Relaxed structures: Sn2GeSeTe2

In Sn2GeSeTe2, one Sn atom in 8 (6-fold site) was replaced by Ga or In. All runs used one cell of 24 atoms, in which the atoms and the lattice relaxed.

Ga substituting for Sn (6-fold site) in Sn2GeSeTe2 (P3m1), 1 in 8, relaxed in PBE (GPAW):
{"group": "P3m1", "cell": {"a": 8.549, "c": 11.059}, "sites": [["Ga", "1a", 0, 0, 0.1671], ["Ge", "1c", "2/3", "1/3", 0.499], ["Ge", "3d", 0.1658, 0.3315, 0.4987], ["Se", "1a", 0, 0, 0.6662], ["Se", "3d", 0.0006, 0.5003, 0.6689], ["Sn", "1b", "1/3", "2/3", 0.8136], ["Sn", "3d", 0.0029, 0.5015, 0.1578], ["Sn", "3d", 0.3347, 0.1673, 0.7994], ["Te", "1b", "1/3", "2/3", 0.3646], ["Te", "1c", "2/3", "1/3", 0.0027], ["Te", "3d", 0.1626, 0.3252, 0.0069], ["Te", "3d", 0.3312, 0.1656, 0.3638]]}

In substituting for Sn (6-fold site) in Sn2GeSeTe2 (P3m1), 1 in 8, relaxed in PBE (GPAW):
{"group": "P3m1", "cell": {"a": 8.593, "c": 11.081}, "sites": [["Ge", "1c", "2/3", "1/3", 0.5049], ["Ge", "3d", 0.1665, 0.3331, 0.4995], ["In", "1a", 0, 0, 0.1729], ["Se", "1a", 0, 0, 0.6667], ["Se", "3d", 0.5003, 0.0007, 0.668], ["Sn", "1b", "1/3", "2/3", 0.8111], ["Sn", "3d", 0.0027, 0.5014, 0.1566], ["Sn", "3d", 0.335, 0.1675, 0.798], ["Te", "1b", "1/3", "2/3", 0.3649], ["Te", "1c", "2/3", "1/3", 0.0021], ["Te", "3d", 0.1662, 0.3324, 0.0029], ["Te", "3d", 0.3347, 0.1674, 0.3675]]}
